Relaxed structures: Hf6VSb2

One point defect at a time was put into Hf6VSb2: V-on-Sb antisite; Hf vacancy (14-fold site). The perfect cell has 27 atoms. Its lattice was held, and the atoms relaxed.

Hf6VSb2 (P31m), relaxed in r2SCAN+rVV10:
{"group": "P31m", "cell": {"a": 7.651, "c": 3.701}, "sites": [["Hf", "3c", 0, 0.2428, 0.5], ["Hf", "3c", 0, 0.606, 0], ["Sb", "2b", "1/3", "2/3", 0.4999], ["V", "1a", 0, 0, 0.0002]]}

A neutral V-on-Sb antisite in Hf6VSb2 (P31m), 27-atom cell, relaxed in r2SCAN:
{"group": "R3", "cell": {"a": 13.294, "c": 11.16}, "sites": [["Hf", "9b", 0.062, 0.1828, 0.3472], ["Hf", "9b", 0.0703, 0.2005, 0.9898], ["Hf", "9b", 0.0765, 0.2133, 0.6641], ["Hf", "9b", 0.1604, 0.7476, 0.4924], ["Hf", "9b", 0.1619, 0.7461, 0.8253], ["Hf", "9b", 0.1668, 0.7413, 0.1767], ["Sb", "3a", 0, 0, 0.1604], ["Sb", "3a", 0, 0, 0.8168], ["Sb", "9b", 0.0034, 0.3296, 0.1664], ["V", "3a", 0, 0, 0.5413], ["V", "9b", 0.0106, 0.6763, 0.9984]]}

A neutral V-on-Sb antisite in Hf6VSb2 (P31m), 27-atom cell, relaxed in PBEsol:
{"group": "R3", "cell": {"a": 13.227, "c": 10.983}, "sites": [["Hf", "9b", 0.0623, 0.1842, 0.0121], ["Hf", "9b", 0.071, 0.2012, 0.6572], ["Hf", "9b", 0.0768, 0.2134, 0.3315], ["Hf", "9b", 0.1621, 0.749, 0.1603], ["Hf", "9b", 0.1627, 0.7462, 0.4931], ["Hf", "9b", 0.1678, 0.7416, 0.8413], ["Sb", "3a", 0, 0, 0.484], ["Sb", "3a", 0, 0, 0.8267], ["Sb", "9b", 0.0038, 0.341, 0.5001], ["V", "3a", 0, 0, 0.2071], ["V", "9b", 0.0083, 0.6744, 0.6652]]}

A neutral V-on-Sb antisite in Hf6VSb2 (P31m), 27-atom cell, relaxed in r2SCAN+rVV10:
{"group": "R3", "cell": {"a": 13.253, "c": 11.104}, "sites": [["Hf", "9b", 0.0619, 0.1831, 0.0134], ["Hf", "9b", 0.0699, 0.2004, 0.6566], ["Hf", "9b", 0.0764, 0.2134, 0.3311], ["Hf", "9b", 0.1609, 0.7478, 0.1592], ["Hf", "9b", 0.1622, 0.7461, 0.4923], ["Hf", "9b", 0.167, 0.7415, 0.8431], ["Sb", "3a", 0, 0, 0.4835], ["Sb", "3a", 0, 0, 0.8271], ["Sb", "9b", 0.0035, 0.3296, 0.8331], ["V", "3a", 0, 0, 0.2081], ["V", "9b", 0.0102, 0.6761, 0.6651]]}

A neutral Hf vacancy (14-fold site) in Hf6VSb2 (P31m), 27-atom cell, relaxed in r2SCAN:
26
Lattice="-3.8377 -6.6471 -3.72 -3.8377 6.6471 -3.72 7.6754 0 -3.72" pbc="T T T"
V -0.853 1.454 -9.41
V -0.038 0.042 -7.682
Hf 1.51 -2.639 -7.592
Hf -2.933 -0.031 -7.593
Hf 1.473 2.513 -7.593
Hf -5.918 -0.044 -5.931
Hf 2.976 5.091 -5.931
Hf -0.877 -1.63 -5.67
Hf 1.829 -0.067 -5.67
Sb 0.11 -4.444 -5.642
Sb 3.772 -2.33 -5.642
Sb -3.797 -2.23 -5.628
Hf -0.9 1.535 -5.649
Sb -3.807 2.101 -5.624
Sb 3.809 2.161 -5.628
Sb 0.063 4.336 -5.624
Hf -2.192 3.773 -3.752
Hf -2.204 -3.912 -3.742
Hf 1.512 -2.642 -3.709
Hf -2.936 -0.073 -3.679
Hf 4.468 -0.059 -3.742
V 0.003 -0.03 -3.666
Hf 1.51 2.494 -3.679
Hf -0.879 -1.633 -1.714
Hf 1.833 -0.068 -1.714
Hf -0.857 1.46 -1.585

A neutral Hf vacancy (14-fold site) in Hf6VSb2 (P31m), 27-atom cell, relaxed in PBEsol:
26
Lattice="-3.8182 -6.6134 -3.6609 -3.8182 6.6134 -3.6609 7.6365 0 -3.6609" pbc="T T T"
V -0.856 1.459 -9.253
V -0.038 0.041 -7.556
Hf 1.499 -2.62 -7.474
Hf -2.914 -0.033 -7.469
Hf 1.465 2.495 -7.469
Hf -5.884 -0.041 -5.838
Hf 2.957 5.063 -5.838
Sb 0.117 -4.425 -5.554
Sb 3.753 -2.326 -5.554
Hf -0.877 -1.634 -5.582
Hf 1.833 -0.069 -5.582
Hf -0.903 1.54 -5.564
Sb -3.781 -2.216 -5.54
Sb -3.79 2.087 -5.533
Sb 3.788 2.154 -5.54
Sb 0.067 4.314 -5.533
Hf -2.189 -3.897 -3.686
Hf 4.448 -0.065 -3.686
Hf -2.185 3.761 -3.693
Hf 1.502 -2.626 -3.649
Hf -2.919 -0.073 -3.621
V 0 -0.024 -3.609
Hf 1.502 2.479 -3.621
Hf -0.878 -1.633 -1.697
Hf 1.832 -0.068 -1.697
Hf -0.855 1.456 -1.534

A neutral Hf vacancy (14-fold site) in Hf6VSb2 (P31m), 27-atom cell, relaxed in r2SCAN+rVV10:
26
Lattice="-3.8257 -6.6264 -3.7015 -3.8257 6.6264 -3.7015 7.6515 0 -3.7015" pbc="T T T"
V -0.854 1.454 -9.374
Hf 1.506 -2.633 -7.553
Hf -2.929 -0.033 -7.552
V -0.038 0.042 -7.641
Hf 1.472 2.508 -7.552
Hf -5.898 -0.043 -5.901
Hf 2.965 5.074 -5.901
Sb 0.111 -4.432 -5.614
Sb 3.761 -2.324 -5.614
Sb -3.786 -2.222 -5.6
Hf -0.876 -1.629 -5.643
Hf 1.828 -0.068 -5.643
Hf -0.9 1.534 -5.62
Sb -3.796 2.094 -5.596
Sb 3.797 2.156 -5.6
Sb 0.064 4.322 -5.596
Hf -2.194 -3.896 -3.724
Hf 1.509 -2.639 -3.691
Hf -2.933 -0.073 -3.662
Hf 4.45 -0.06 -3.724
Hf 1.509 2.492 -3.662
Hf -2.183 3.758 -3.732
V 0.003 -0.03 -3.649
Hf -0.877 -1.63 -1.705
Hf 1.829 -0.068 -1.705
Hf -0.855 1.456 -1.569
